Relaxed structures: Ga5P2As3

A uniaxial stress strained Ga5P2As3 along [11-20]. Positive strain is tensile. Indices refer to the conventional cell of the ordered crystal (R3m). On the cubic axes of the simpler crystal in which P and As aren't told apart, [11-20] is of the type <110>. The atoms and the rest of the lattice relaxed, so that the only stress is the imposed one.

Ga5P2As3 (R3m), +0.75% uniaxial strain along [11-20], relaxed in PBEsol (VASP):
{"group": "Cm", "cell": {"a": 6.805, "b": 3.968, "c": 16.217, "beta": 97.87}, "sites": [["As", "2a", 0.1511, 0, 0.4523], ["As", "2a", 0.2495, 0.5, 0.2478], ["As", "2a", 0.4504, 0.5, 0.8501], ["Ga", "2a", 0.0006, 0, 0.0026], ["Ga", "2a", 0.0988, 0.5, 0.7976], ["Ga", "2a", 0.2015, 0, 0.6049], ["Ga", "2a", 0.2996, 0.5, 0.4], ["Ga", "2a", 0.3979, 0, 0.1953], ["P", "2a", 0.0507, 0.5, 0.6509], ["P", "2a", 0.3499, 0, 0.0486]]}

Ga5P2As3 (R3m), +1.5% uniaxial strain along [11-20], relaxed in PBEsol (VASP):
{"group": "Cm", "cell": {"a": 6.79, "b": 3.997, "c": 16.191, "beta": 97.69}, "sites": [["As", "2a", 0.1515, 0, 0.4522], ["As", "2a", 0.2498, 0.5, 0.2477], ["As", "2a", 0.4506, 0.5, 0.8499], ["Ga", "2a", 0.0004, 0, 0.0027], ["Ga", "2a", 0.0984, 0.5, 0.7977], ["Ga", "2a", 0.2012, 0, 0.6049], ["Ga", "2a", 0.2993, 0.5, 0.4001], ["Ga", "2a", 0.3975, 0, 0.1954], ["P", "2a", 0.051, 0.5, 0.6508], ["P", "2a", 0.3502, 0, 0.0485]]}

Ga5P2As3 (R3m), +2.25% uniaxial strain along [11-20], relaxed in PBEsol (VASP):
{"group": "Cm", "cell": {"a": 6.775, "b": 4.027, "c": 16.164, "beta": 97.51}, "sites": [["As", "2a", 0.1519, 0, 0.452], ["As", "2a", 0.2501, 0.5, 0.2476], ["As", "2a", 0.451, 0.5, 0.8498], ["Ga", "2a", 0.0001, 0, 0.0027], ["Ga", "2a", 0.0981, 0.5, 0.7978], ["Ga", "2a", 0.2009, 0, 0.605], ["Ga", "2a", 0.299, 0.5, 0.4002], ["Ga", "2a", 0.3972, 0, 0.1955], ["P", "2a", 0.0512, 0.5, 0.6508], ["P", "2a", 0.3504, 0, 0.0484]]}

Ga5P2As3 (R3m), +2.25% uniaxial strain along [11-20], other dimensions held, relaxed in PBEsol (VASP):
{"group": "Cm", "cell": {"a": 6.821, "b": 4.027, "c": 16.244, "beta": 98.05}, "sites": [["As", "2a", 0.049, 0, 0.1502], ["As", "2a", 0.2497, 0, 0.7524], ["As", "2a", 0.3483, 0.5, 0.548], ["Ga", "2a", 0.1025, 0.5, 0.8045], ["Ga", "2a", 0.201, 0, 0.5998], ["Ga", "2a", 0.2992, 0.5, 0.395], ["Ga", "2a", 0.4017, 0, 0.2022], ["Ga", "2a", 0.4999, 0.5, 0.9973], ["P", "2a", 0.1497, 0.5, 0.9515], ["P", "2a", 0.449, 0, 0.3492]]}
